Relaxed structures: TaNb3N4

Biaxial strain was applied to TaNb3N4 in the (001) plane. Positive strain is tensile. Indices refer to the conventional cell of the ordered crystal (Pmm2). On the hexagonal axes of the simpler crystal in which Nb and Ta aren't told apart, (001) is of the type {10-10}. The atoms and the rest of the lattice relaxed, so that the only stress is the imposed one.

TaNb3N4 (Pmm2), -0.5% biaxial strain in the (001) plane, relaxed in PBEsol (VASP):
{"group": "Pmm2", "cell": {"a": 2.941, "b": 5.49, "c": 5.135}, "sites": [["N", "2g", 0, 0.25, 0.0017], ["N", "2h", 0.5, 0.2489, 0.4983], ["Nb", "1b", 0, 0.5, 0.6675], ["Nb", "1c", 0.5, 0, 0.8338], ["Nb", "1d", 0.5, 0.5, 0.167], ["Ta", "1a", 0, 0, 0.3317]]}

TaNb3N4 (Pmm2), -1% biaxial strain in the (001) plane, relaxed in PBEsol (VASP):
{"group": "Pmm2", "cell": {"a": 2.926, "b": 5.463, "c": 5.152}, "sites": [["N", "2g", 0, 0.2499, 0.0017], ["N", "2h", 0.5, 0.249, 0.4983], ["Nb", "1b", 0, 0.5, 0.6681], ["Nb", "1c", 0.5, 0, 0.8332], ["Nb", "1d", 0.5, 0.5, 0.1676], ["Ta", "1a", 0, 0, 0.3311]]}

TaNb3N4 (Pmm2), -1.5% biaxial strain in the (001) plane, relaxed in PBEsol (VASP):
{"group": "Pmm2", "cell": {"a": 2.911, "b": 5.435, "c": 5.168}, "sites": [["N", "2g", 0, 0.2499, 0.0016], ["N", "2h", 0.5, 0.249, 0.4984], ["Nb", "1b", 0, 0.5, 0.6687], ["Nb", "1c", 0.5, 0, 0.8326], ["Nb", "1d", 0.5, 0.5, 0.1682], ["Ta", "1a", 0, 0, 0.3305]]}

TaNb3N4 (Pmm2), -1.5% biaxial strain in the (001) plane, other dimensions held, relaxed in PBEsol (VASP):
{"group": "Pmm2", "cell": {"a": 2.911, "b": 5.435, "c": 5.118}, "sites": [["N", "2g", 0, 0.25, 0.0015], ["N", "2h", 0.5, 0.2491, 0.4985], ["Nb", "1b", 0, 0.5, 0.6681], ["Nb", "1c", 0.5, 0, 0.8332], ["Nb", "1d", 0.5, 0.5, 0.1676], ["Ta", "1a", 0, 0, 0.3312]]}
